Relaxed structures: FeNiO3

Biaxial strain was applied to FeNiO3 in the (10-10) plane. Positive strain is tensile. The atoms and the rest of the lattice relaxed, so that the only stress is the imposed one.

FeNiO3 (R-3), spin-polarized, relaxed in PBE (VASP):
{"group": "R-3", "cell": {"a": 4.862, "c": 13.406}, "sites": [["Fe", "6c", 0, 0, 0.1542], ["Ni", "6c", 0, 0, 0.3535], ["O", "18f", 0.0125, 0.3123, 0.7539]]}

FeNiO3 (R-3), -1% biaxial strain in the (10-10) plane, spin-polarized, relaxed in PBE (VASP):
{"group": "P-1", "cell": {"a": 4.814, "b": 4.882, "c": 5.23, "alpha": 62.5, "beta": 62.6, "gamma": 60.47}, "sites": [["Fe", "2i", 0.1536, 0.1538, 0.5387], ["Ni", "2i", 0.3539, 0.3528, 0.9391], ["O", "2i", 0.0544, 0.7656, 0.7396], ["O", "2i", 0.2334, 0.5577, 0.2627], ["O", "2i", 0.4424, 0.0525, 0.7399]]}

FeNiO3 (R-3), +1% biaxial strain in the (10-10) plane, spin-polarized, relaxed in PBE (VASP):
{"group": "P-1", "cell": {"a": 4.844, "b": 4.844, "c": 5.301, "alpha": 63.12, "beta": 63.12, "gamma": 60.91}, "sites": [["Fe", "2i", 0.1546, 0.1544, 0.5362], ["Ni", "2i", 0.3532, 0.353, 0.9395], ["O", "2i", 0.0529, 0.4429, 0.7368], ["O", "2i", 0.2335, 0.9466, 0.2609], ["O", "2i", 0.4409, 0.7677, 0.7364]]}

FeNiO3 (R-3), +2% biaxial strain in the (10-10) plane, spin-polarized, relaxed in PBE (VASP):
{"group": "P-1", "cell": {"a": 4.906, "b": 4.907, "c": 5.365, "alpha": 62.93, "beta": 62.93, "gamma": 60.72}, "sites": [["Fe", "2i", 0.1485, 0.1475, 0.5581], ["Ni", "2i", 0.3494, 0.3488, 0.9518], ["O", "2i", 0.056, 0.4396, 0.7449], ["O", "2i", 0.2398, 0.9446, 0.2553], ["O", "2i", 0.4413, 0.759, 0.7436]]}

FeNiO3 (R-3), +2% biaxial strain in the (10-10) plane, other dimensions held, spin-polarized, relaxed in PBE (VASP):
{"group": "P-1", "cell": {"a": 4.887, "b": 4.887, "c": 5.353, "alpha": 63.13, "beta": 63.13, "gamma": 60.99}, "sites": [["Fe", "2i", 0.1551, 0.1552, 0.5346], ["Ni", "2i", 0.3537, 0.3538, 0.9373], ["O", "2i", 0.0526, 0.7684, 0.7374], ["O", "2i", 0.2308, 0.5585, 0.2652], ["O", "2i", 0.4432, 0.0525, 0.7351]]}
